Cd12S9TeSe2 (P31m)

Cd12S9TeSe2 was modelled from Zn4S3Se (P3m1; itself made from ZnS by substitution) by replacing Zn by Cd, then replacing 33.3% of the Se by Te in an ordered pattern.

How was it computed?
We optimised the atoms and lattice with plane-wave r2SCAN in VASP, keeping the symmetry. We then ran the hybrid PBE0@PBE (GPAW) on the result. For comparison we relaxed it with PBEsol (VASP).

Computing times, on virtual CPUs of a shared server
Method | k-points | One run
r2SCAN (VASP) | 3×3×2 | not given
r2SCAN (GPAW) | 3×3×2 | 17 min on 8 CPUs
PBEsol (VASP) | 3×3×2 | not given
LAK (VASP) | 3×3×2 | not given
PBE0@PBE (GPAW) | 2×2×1 | 81 s on 6 CPUs
One run is the wall time to compute the 24-atom cell from scratch, at fixed geometry with those k-points, plus any analysis of its bands, orbitals and charges, which differs between methods.

Spin-orbit coupling is left out of the properties listed below, though the crystal holds Te. The formation energy's elemental references include the S8 molecule.

Where are the atoms?
Trigonal, P31m (No. 157), with a = 7.328 Å, c = 13.806 Å
S 3c (0, 0.6640, 0.0691), 3c (0, 0.3358, 0.5537), 1a (0, 0, 0.3128), 2b (1/3, 2/3, 0.3109)
Cd 3c (0, 0.6668, 0.2541), 3c (0, 0.3492, 0.7379), 1a (0, 0, 0.4991), 2b (1/3, 2/3, 0.4953), 1a (0, 0, 0.0172), 2b (1/3, 2/3, 0.0092)
Te 1a (0, 0, 0.8144)
Se 2b (1/3, 2/3, 0.8156)

What does the calculation predict?
Band gap (eV): r2SCAN gives 0.94, PBE0@PBE gives 2.04, PBEsol gives 0.43
Formation energy (eV/atom): r2SCAN gives −0.754, PBEsol gives −0.575
Volume per atom (Å³): r2SCAN gives 26.75, PBEsol gives 26.06
Harmonic-mean electron mass (m_e): r2SCAN gives 0.134, PBEsol gives 0.087

In r2SCAN the gap is direct in this ordered cell; the valence edge is mainly Se p and Te p; the conduction edge is mainly Cd s and S s.

What is known of its stability?
At 0 K, the machine-learned potential PET-OMat-S finds no imaginary vibration at the zone centre.